Relaxed structures: AlN

In a sheet of AlN, every N atom was replaced by P, As or Sb. Each began in the structure of AlN, and the atoms and the in-plane lattice relaxed within its symmetry.

A sheet of AlN, relaxed in rSCAN (VASP):
2
Lattice="-1.5507 2.686 0 -1.5507 -2.686 0 0 0 13" pbc="T T F"
Al 0 0 6.5
N -1.551 0.895 6.5

A sheet of AlP, unstable to distortion according to a learned potential, relaxed in LDA (GPAW):
2
Lattice="-1.9487 3.3753 0 -1.9487 -3.3753 0 0 0 13" pbc="T T F"
Al 0 0 6.5
P -1.949 1.125 6.5

A sheet of AlP, unstable to distortion according to a learned potential, relaxed in rSCAN (VASP):
2
Lattice="-1.9557 3.3873 0 -1.9557 -3.3873 0 0 0 13" pbc="T T F"
Al 0 0 6.5
P -1.956 1.129 6.5

A sheet of AlP, unstable to distortion according to a learned potential, relaxed in PBEsol (CP2K):
2
Lattice="-1.9692 3.4108 0 -1.9692 -3.4108 0 0 0 13" pbc="T T F"
Al 0 0 6.5
P -1.969 1.137 6.5

A sheet of AlAs, unstable to distortion according to a learned potential, relaxed in PBE (VASP):
2
Lattice="-2.0465 3.5447 0 -2.0465 -3.5447 0 0 0 13" pbc="T T F"
Al 0 0 6.5
As -2.047 1.182 6.5

A sheet of AlAs, unstable to distortion according to a learned potential, relaxed in LDA (GPAW):
2
Lattice="-2.0168 3.4932 0 -2.0168 -3.4932 0 0 0 13" pbc="T T F"
Al 0 0 6.5
As -2.017 1.164 6.5

A sheet of AlAs, unstable to distortion according to a learned potential, relaxed in rSCAN (VASP):
2
Lattice="-2.0266 3.5101 0 -2.0266 -3.5101 0 0 0 13" pbc="T T F"
Al 0 0 6.5
As -2.027 1.17 6.5

A sheet of AlAs, unstable to distortion according to a learned potential, relaxed in PBEsol (CP2K):
2
Lattice="-2.0467 3.5449 0 -2.0467 -3.5449 0 0 0 13" pbc="T T F"
Al 0 0 6.5
As -2.047 1.182 6.5

A sheet of AlSb, unstable to distortion according to a learned potential, relaxed in PBE (VASP):
2
Lattice="-2.2291 3.861 0 -2.2291 -3.861 0 0 0 13" pbc="T T F"
Al 0 0 6.5
Sb -2.229 1.287 6.5

A sheet of AlSb, unstable to distortion according to a learned potential, relaxed in LDA (GPAW):
2
Lattice="-2.1862 3.7867 0 -2.1862 -3.7867 0 0 0 13" pbc="T T F"
Al 0 0 6.5
Sb -2.186 1.262 6.5

A sheet of AlSb, unstable to distortion according to a learned potential, relaxed in rSCAN (VASP):
2
Lattice="-2.2112 3.8299 0 -2.2112 -3.8299 0 0 0 13" pbc="T T F"
Al 0 0 6.5
Sb -2.211 1.277 6.5

A sheet of AlSb, unstable to distortion according to a learned potential, relaxed in PBEsol (CP2K):
2
Lattice="-2.2297 3.862 0 -2.2297 -3.862 0 0 0 13" pbc="T T F"
Al 0 0 6.5
Sb -2.23 1.287 6.5
